Relaxed structures: Bi2Se2Te

Films of Bi2Se2Te with (100) faces were cut to different thicknesses. Each has the bulk's composition, and bare surfaces. Indices refer to the conventional cell of the ordered crystal (Immm). The in-plane lattice was held at the bulk's, and all atoms relaxed.

The (100) surface of Bi2Se2Te (Immm), 6.4 Å film, relaxed in r2SCAN:
15
Lattice="13.8057 0 0 0 5.8439 0 0 0 17.2463" pbc="T T F"
Se 4.265 0 6.281
Se 9.541 0 6.281
Te 0 0 6.518
Bi 4.571 2.922 6.594
Bi 9.235 2.922 6.594
Bi 2.035 0 8.623
Bi 11.771 0 8.623
Se 2.73 2.922 8.623
Te 6.903 2.922 8.623
Se 11.076 2.922 8.623
Te 0 0 10.729
Bi 4.571 2.922 10.652
Bi 9.235 2.922 10.652
Se 4.265 0 10.965
Se 9.541 0 10.965

The (100) surface of Bi2Se2Te (Immm), 6.4 Å film, relaxed in PBEsol:
15
Lattice="13.463 0 0 0 5.8263 0 0 0 17.2463" pbc="T T F"
Se 4.111 0 6.357
Se 9.352 0 6.357
Te 0 0 6.493
Bi 4.375 2.913 6.638
Bi 9.088 2.913 6.638
Bi 2.009 0 8.623
Bi 11.454 0 8.623
Se 2.486 2.913 8.623
Te 6.731 2.913 8.623
Se 10.977 2.913 8.623
Bi 4.375 2.913 10.608
Bi 9.088 2.913 10.608
Te 0 0 10.754
Se 4.111 0 10.889
Se 9.352 0 10.889

The (100) surface of Bi2Se2Te (Immm), 8.5 Å film, relaxed in r2SCAN:
20
Lattice="13.8057 0 0 0 5.8439 0 0 0 19.3695" pbc="T T F"
Te 0 0 6.135
Se 4.179 0 6.255
Se 9.626 0 6.255
Bi 4.668 2.922 6.714
Bi 9.138 2.922 6.714
Bi 2.17 0 8.042
Bi 11.636 0 8.042
Se 2.714 2.922 8.467
Se 11.092 2.922 8.467
Te 6.903 2.922 8.613
Te 0 0 10.756
Se 4.189 0 10.902
Se 9.617 0 10.902
Bi 4.733 2.922 11.327
Bi 9.073 2.922 11.327
Bi 2.235 0 12.656
Bi 11.571 0 12.656
Se 2.724 2.922 13.114
Se 11.082 2.922 13.114
Te 6.903 2.922 13.235

The (100) surface of Bi2Se2Te (Immm), 8.5 Å film, relaxed in PBEsol:
20
Lattice="13.463 0 0 0 5.8263 0 0 0 19.3695" pbc="T T F"
Te 0 0 6.189
Se 4.154 0 6.309
Se 9.309 0 6.309
Bi 4.538 2.913 6.807
Bi 8.925 2.913 6.807
Bi 2.143 0 8.106
Bi 11.32 0 8.106
Se 2.59 2.913 8.566
Se 10.873 2.913 8.566
Te 6.731 2.913 8.739
Te 0 0 10.631
Se 4.142 0 10.804
Se 9.321 0 10.804
Bi 4.588 2.913 11.263
Bi 8.875 2.913 11.263
Bi 2.193 0 12.562
Bi 11.27 0 12.562
Se 2.578 2.913 13.06
Se 10.885 2.913 13.06
Te 6.731 2.913 13.181

The (100) surface of Bi2Se2Te (Immm), 10.6 Å film, relaxed in r2SCAN:
25
Lattice="13.8057 0 0 0 5.8439 0 0 0 21.4926" pbc="T T F"
Se 4.085 0 6.287
Se 9.72 0 6.287
Te 0 0 6.426
Bi 4.578 2.922 6.618
Bi 9.227 2.922 6.618
Bi 2.156 0 8.392
Bi 11.649 0 8.392
Te 6.903 2.922 8.438
Se 2.68 2.922 8.573
Se 11.125 2.922 8.573
Te 0 0 10.746
Se 4.313 0 10.746
Se 9.493 0 10.746
Bi 4.519 2.922 10.746
Bi 9.287 2.922 10.746
Se 2.68 2.922 12.919
Se 11.125 2.922 12.919
Bi 2.156 0 13.1
Bi 11.649 0 13.1
Te 6.903 2.922 13.054
Bi 4.578 2.922 14.874
Bi 9.227 2.922 14.874
Te 0 0 15.066
Se 4.085 0 15.206
Se 9.72 0 15.206

The (100) surface of Bi2Se2Te (Immm), 12.7 Å film, relaxed in r2SCAN:
30
Lattice="13.8057 0 0 0 5.8439 0 0 0 23.6158" pbc="T T F"
Te 0 0 6.058
Se 4.162 0 6.144
Se 9.644 0 6.144
Bi 4.65 2.922 6.585
Bi 9.155 2.922 6.585
Bi 2.163 0 7.974
Bi 11.643 0 7.974
Se 2.728 2.922 8.393
Se 11.078 2.922 8.393
Te 6.903 2.922 8.459
Te 0 0 10.597
Se 4.251 0 10.741
Se 9.555 0 10.741
Bi 4.656 2.922 11.086
Bi 9.15 2.922 11.086
Bi 2.247 0 12.53
Bi 11.559 0 12.53
Se 2.652 2.922 12.874
Se 11.154 2.922 12.874
Te 6.903 2.922 13.019
Te 0 0 15.157
Se 4.175 0 15.223
Se 9.631 0 15.223
Bi 4.74 2.922 15.641
Bi 9.066 2.922 15.641
Bi 2.252 0 17.03
Bi 11.553 0 17.03
Se 2.741 2.922 17.472
Se 11.065 2.922 17.472
Te 6.903 2.922 17.558

The (100) surface of Bi2Se2Te (Immm), 12.7 Å film, relaxed in PBEsol:
30
Lattice="13.463 0 0 0 5.8263 0 0 0 23.6158" pbc="T T F"
Te 0 0 6.166
Se 4.128 0 6.263
Se 9.335 0 6.263
Bi 4.52 2.913 6.741
Bi 8.943 2.913 6.741
Bi 2.126 0 8.107
Bi 11.337 0 8.107
Se 2.589 2.913 8.546
Se 10.874 2.913 8.546
Te 6.731 2.913 8.651
Te 0 0 10.583
Se 4.223 0 10.703
Se 9.24 0 10.703
Bi 4.494 2.913 11.086
Bi 8.969 2.913 11.086
Bi 2.238 0 12.53
Bi 11.225 0 12.53
Se 2.508 2.913 12.913
Se 10.955 2.913 12.913
Te 6.731 2.913 13.033
Te 0 0 14.965
Se 4.143 0 15.069
Se 9.32 0 15.069
Bi 4.606 2.913 15.509
Bi 8.857 2.913 15.509
Bi 2.211 0 16.874
Bi 11.252 0 16.874
Se 2.603 2.913 17.353
Se 10.86 2.913 17.353
Te 6.731 2.913 17.45

The (100) surface of Bi2Se2Te (Immm), 12.7 Å film, relaxed in r2SCAN+D3(BJ):
30
Lattice="13.3937 0 0 0 5.8388 0 0 0 23.6158" pbc="T T F"
Te 0 0 6.049
Se 4.13 0 6.185
Se 9.264 0 6.185
Bi 4.505 2.919 6.642
Bi 8.889 2.919 6.642
Bi 2.117 0 8
Bi 11.277 0 8
Se 2.566 2.919 8.437
Se 10.827 2.919 8.437
Te 6.697 2.919 8.558
Te 0 0 10.571
Se 4.226 0 10.729
Se 9.168 0 10.729
Bi 4.477 2.919 11.098
Bi 8.917 2.919 11.098
Bi 2.22 0 12.518
Bi 11.174 0 12.518
Se 2.471 2.919 12.887
Se 10.923 2.919 12.887
Te 6.697 2.919 13.045
Te 0 0 15.058
Se 4.13 0 15.179
Se 9.263 0 15.179
Bi 4.58 2.919 15.615
Bi 8.814 2.919 15.615
Bi 2.192 0 16.974
Bi 11.202 0 16.974
Se 2.567 2.919 17.431
Se 10.826 2.919 17.431
Te 6.697 2.919 17.567
